Relaxed structures: Sn2STe

Films of Sn2STe with (010) faces were cut to different thicknesses. Each has the bulk's composition, and bare surfaces. Indices refer to the conventional cell of the ordered crystal (Pmc21). The in-plane lattice was held at the bulk's, and all atoms relaxed.

Sn2STe (Pmc21), relaxed in HSE06:
{"group": "Pmc2_1", "cell": {"a": 4.173, "b": 4.841, "c": 11.8}, "sites": [["S", "2b", 0.5, 0.2446, 0.4587], ["Sn", "2a", 0, 0.085, 0.9996], ["Sn", "2b", 0.5, 0.317, 0.2418], ["Te", "2a", 0, 0.2584, 0.754]]}

Sn2STe (Pmc21), relaxed in r2SCAN:
{"group": "Pmc2_1", "cell": {"a": 4.178, "b": 4.877, "c": 11.851}, "sites": [["S", "2b", 0.5, 0.2458, 0.4588], ["Sn", "2a", 0, 0.0829, 0.999], ["Sn", "2b", 0.5, 0.3208, 0.2422], ["Te", "2a", 0, 0.2576, 0.7541]]}

The (010) surface of Sn2STe (Pmc21), 4.6 Å film, relaxed in HSE06:
8
Lattice="11.7979 0 0 0 4.1703 0 0 0 15.6637" pbc="T T F"
S 0.53 2.085 6.544
Te 8.96 0 6.56
Sn 3.012 2.085 7.062
Sn 5.737 0 7.641
Sn 11.636 0 8.023
Sn 8.911 2.085 8.601
Te 3.061 0 9.103
S 6.428 2.085 9.12

The (010) surface of Sn2STe (Pmc21), 4.6 Å film, relaxed in PBEsol:
8
Lattice="11.5903 0 0 0 4.1828 0 0 0 15.6637" pbc="T T F"
Te 8.761 0 6.456
S 0.522 2.091 6.563
Sn 2.997 2.091 7.181
Sn 5.638 0 7.624
Sn 11.433 0 8.04
Sn 8.792 2.091 8.483
S 6.317 2.091 9.1
Te 2.965 0 9.208

The (010) surface of Sn2STe (Pmc21), 4.6 Å film, relaxed in r2SCAN:
8
Lattice="11.8624 0 0 0 4.179 0 0 0 15.6637" pbc="T T F"
S 0.519 2.089 6.548
Te 9.029 0 6.595
Sn 3.02 2.089 7.019
Sn 5.771 0 7.628
Sn 11.702 0 8.036
Sn 8.951 2.089 8.645
Te 3.097 0 9.069
S 6.45 2.089 9.116

The (010) surface of Sn2STe (Pmc21), 9.2 Å film, relaxed in HSE06:
16
Lattice="11.7979 0 0 0 4.1703 0 0 0 20.2598" pbc="T T F"
Te 8.688 0 6.248
S 0.43 2.085 6.836
Sn 2.968 2.085 7.061
Sn 5.925 0 7.281
Sn 9.005 2.085 8.282
Sn 0.041 0 8.459
S 6.443 2.085 8.857
Te 2.977 0 9.115
Te 8.876 0 11.145
S 0.544 2.085 11.403
Sn 5.94 0 11.801
Sn 3.106 2.085 11.978
Sn 0.026 0 12.978
Sn 8.867 2.085 13.199
S 6.329 2.085 13.424
Te 2.789 0 14.012

The (010) surface of Sn2STe (Pmc21), 9.2 Å film, relaxed in PBEsol:
16
Lattice="11.5903 0 0 0 4.1828 0 0 0 20.2598" pbc="T T F"
Te 8.548 0 6.367
S 0.416 2.091 6.938
Sn 2.947 2.091 7.199
Sn 5.784 0 7.425
Sn 8.87 2.091 8.392
Sn 0.015 0 8.565
S 6.292 2.091 9.012
Te 2.962 0 9.25
Te 8.757 0 11.01
S 0.497 2.091 11.248
Sn 5.81 0 11.695
Sn 3.075 2.091 11.868
Sn 11.579 0 12.835
Sn 8.743 2.091 13.061
S 6.212 2.091 13.322
Te 2.753 0 13.893

The (010) surface of Sn2STe (Pmc21), 9.2 Å film, relaxed in r2SCAN:
16
Lattice="11.8624 0 0 0 4.179 0 0 0 20.2598" pbc="T T F"
Te 8.743 0 6.24
S 0.4 2.089 6.849
Sn 2.95 2.089 7.008
Sn 5.97 0 7.272
Sn 9.067 2.089 8.276
Sn 0.05 0 8.485
S 6.492 2.089 8.854
Te 3.004 0 9.068
Te 8.936 0 11.192
S 0.561 2.089 11.406
Sn 5.981 0 11.775
Sn 3.135 2.089 11.984
Sn 0.038 0 12.987
Sn 8.881 2.089 13.251
S 6.331 2.089 13.411
Te 2.812 0 14.02

The (010) surface of Sn2STe (Pmc21), 13.8 Å film, relaxed in HSE06:
24
Lattice="11.7979 0 0 0 4.1703 0 0 0 24.8559" pbc="T T F"
Te 8.741 0 6.243
S 0.401 2.085 6.739
Sn 2.935 2.085 6.918
Sn 5.955 0 7.174
Sn 8.98 2.085 8.304
Sn 11.795 0 8.356
S 6.41 2.085 8.762
Te 2.974 0 8.98
Te 8.806 0 11.085
S 0.502 2.085 11.321
Sn 3.061 2.085 11.675
Sn 5.951 0 11.904
Sn 0.052 0 12.952
Sn 8.96 2.085 13.181
S 6.401 2.085 13.535
Te 2.908 0 13.771
Te 8.873 0 15.876
S 0.512 2.085 16.094
Sn 5.896 0 16.499
Sn 3.081 2.085 16.552
Sn 0.056 0 17.682
Sn 8.834 2.085 17.938
S 6.3 2.085 18.117
Te 2.842 0 18.613

The (010) surface of Sn2STe (Pmc21), 13.8 Å film, relaxed in PBEsol:
24
Lattice="11.5903 0 0 0 4.1828 0 0 0 24.8559" pbc="T T F"
Te 8.637 0 6.507
S 0.384 2.091 6.951
Sn 2.91 2.091 7.12
Sn 5.845 0 7.445
Sn 11.554 0 8.575
Sn 8.859 2.091 8.572
S 6.275 2.091 9.051
Te 2.984 0 9.179
Te 8.695 0 11.107
S 0.425 2.091 11.287
Sn 2.984 2.091 11.647
Sn 5.793 0 11.904
Sn 11.588 0 12.952
Sn 8.78 2.091 13.209
S 6.22 2.091 13.569
Te 2.899 0 13.749
Te 8.779 0 15.677
S 0.48 2.091 15.805
Sn 5.759 0 16.281
Sn 3.064 2.091 16.284
Sn 0.05 0 17.411
Sn 8.705 2.091 17.736
S 6.179 2.091 17.905
Te 2.842 0 18.349

The (010) surface of Sn2STe (Pmc21), 13.8 Å film, relaxed in r2SCAN:
24
Lattice="11.8624 0 0 0 4.179 0 0 0 24.8559" pbc="T T F"
Te 8.78 0 6.226
S 0.376 2.089 6.76
Sn 2.919 2.089 6.883
Sn 5.991 0 7.171
Sn 9.035 2.089 8.287
Sn 0.008 0 8.391
S 6.456 2.089 8.765
Te 3 0 8.95
Te 8.861 0 11.096
S 0.509 2.089 11.317
Sn 3.081 2.089 11.659
Sn 6 0 11.897
Sn 0.069 0 12.959
Sn 9.012 2.089 13.196
S 6.44 2.089 13.539
Te 2.93 0 13.76
Te 8.931 0 15.906
S 0.525 2.089 16.091
Sn 5.939 0 16.465
Sn 3.104 2.089 16.569
Sn 0.059 0 17.685
Sn 8.85 2.089 17.973
S 6.307 2.089 18.096
Te 2.849 0 18.63
